Relaxed structures: Pb2LaNbO6

Biaxial strain was applied to Pb2LaNbO6 in the (010) plane. Positive strain is tensile. The atoms and the rest of the lattice relaxed, so that the only stress is the imposed one.

Pb2LaNbO6 (C2/m), -0.5% biaxial strain in the (010) plane, relaxed in PBE (VASP):
{"group": "C2/m", "cell": {"a": 10.086, "b": 5.999, "c": 6.246, "beta": 123.44}, "sites": [["La", "2c", 0, 0, 0.5], ["Nb", "2b", 0, 0.5, 0], ["O", "4i", 0.2192, 0.5, 0.3067], ["O", "8j", 0.0648, 0.262, 0.8414], ["Pb", "4i", 0.24, 0, 0.1963]]}

Pb2LaNbO6 (C2/m), +0.5% biaxial strain in the (010) plane, relaxed in PBE (VASP):
{"group": "C2/m", "cell": {"a": 10.187, "b": 5.951, "c": 6.309, "beta": 123.44}, "sites": [["La", "2c", 0, 0, 0.5], ["Nb", "2b", 0, 0.5, 0], ["O", "4i", 0.2187, 0.5, 0.3007], ["O", "8j", 0.0638, 0.2604, 0.8414], ["Pb", "4i", 0.2386, 0, 0.191]]}

Pb2LaNbO6 (C2/m), +1% biaxial strain in the (010) plane, relaxed in PBE (VASP):
{"group": "C2/m", "cell": {"a": 10.238, "b": 5.93, "c": 6.341, "beta": 123.44}, "sites": [["La", "2c", 0, 0, 0.5], ["Nb", "2b", 0, 0.5, 0], ["O", "4i", 0.2185, 0.5, 0.2976], ["O", "8j", 0.0632, 0.2597, 0.8412], ["Pb", "4i", 0.2379, 0, 0.1882]]}

Pb2LaNbO6 (C2/m), +1% biaxial strain in the (010) plane, other dimensions held, relaxed in PBE (VASP):
{"group": "C2/m", "cell": {"a": 10.238, "b": 5.974, "c": 6.341, "beta": 123.44}, "sites": [["La", "2c", 0, 0, 0.5], ["Nb", "2b", 0, 0.5, 0], ["O", "4i", 0.2186, 0.5, 0.2965], ["O", "8j", 0.0628, 0.2606, 0.8404], ["Pb", "4i", 0.2381, 0, 0.1865]]}
